Monoclinic Ge6STe5 from first principles

This crystal was derived from Pb6STe5 (C2/m; itself made from PbTe by substitution) by replacing Pb by Ge.

How was it computed?
Our DFT code relaxed the cell in PBEsol, with our DFT code's soft PAW datasets, plane waves to 420 eV, Gaussian smearing of 0.1 eV. That geometry also served for the hybrid HSE06 (our DFT code) and r2SCAN (VASP). A copy was also relaxed with the machine-learned potential MACE-MPA-0.

Computing times, on virtual CPUs of a shared Intel Xeon server
Method | k-points | One run
PBEsol (our DFT code) | 8×5×8 | 2.4 min on 6 CPUs
r2SCAN (VASP) | 8×5×8 | not given
TASK (GPAW) | 8×5×8 | not given
HSE06 (our DFT code) | 8×5×8 | 4 min on 16 CPUs
MACE-MPA-0 | n/a | under 1 s on 1 CPU
One run is the wall time to compute the 12-atom cell from scratch, at fixed geometry with those k-points, plus any analysis of its bands, orbitals and charges, which differs between methods.

A machine-learned potential finds that this structure, once disturbed, distorts and gains at least 34 meV per atom. Spin-orbit coupling is left out of the properties listed below, though the crystal holds Te. The formation energy's elemental references include the S8 molecule.

Where are the atoms?
The crystal is monoclinic (C2/m). Its primitive cell in extended XYZ format, in Å:
12
Lattice="0 4.1169 0 -2.3773 0 6.7128 10.6629 -2.0584 -0.0123" pbc="T T T"
S 0 0 0
Te 3.564 2.058 0.008
Te 4.722 0 6.692
Te -1.189 2.058 3.356
Te 2.246 0 3.3
Te 6.039 2.058 3.4
Ge -0.136 0 5.13
Ge 3.552 2.058 4.959
Ge 7.215 0 5.188
Ge 1.071 2.058 1.513
Ge 4.733 0 1.742
Ge 8.421 2.058 1.571

What is known of its stability?
At 0 K, MACE-MPA-0 finds it unstable, with imaginary vibration at the zone centre (down to 97i cm⁻¹).

What does the calculation predict?
Property | Method and value
Band gap (eV) | PBEsol gives 0.26, HSE06 gives 0.41, r2SCAN gives 0.12
Formation energy (eV/atom) | PBEsol gives −0.100, MACE-MPA-0 gives −0.103
Volume per atom (Å³) | PBEsol gives 24.55, MACE-MPA-0 gives 25.92
Bulk modulus (GPa) | MACE-MPA-0 gives 50

The PBEsol gap is so narrow that the bands may be crossed or inverted.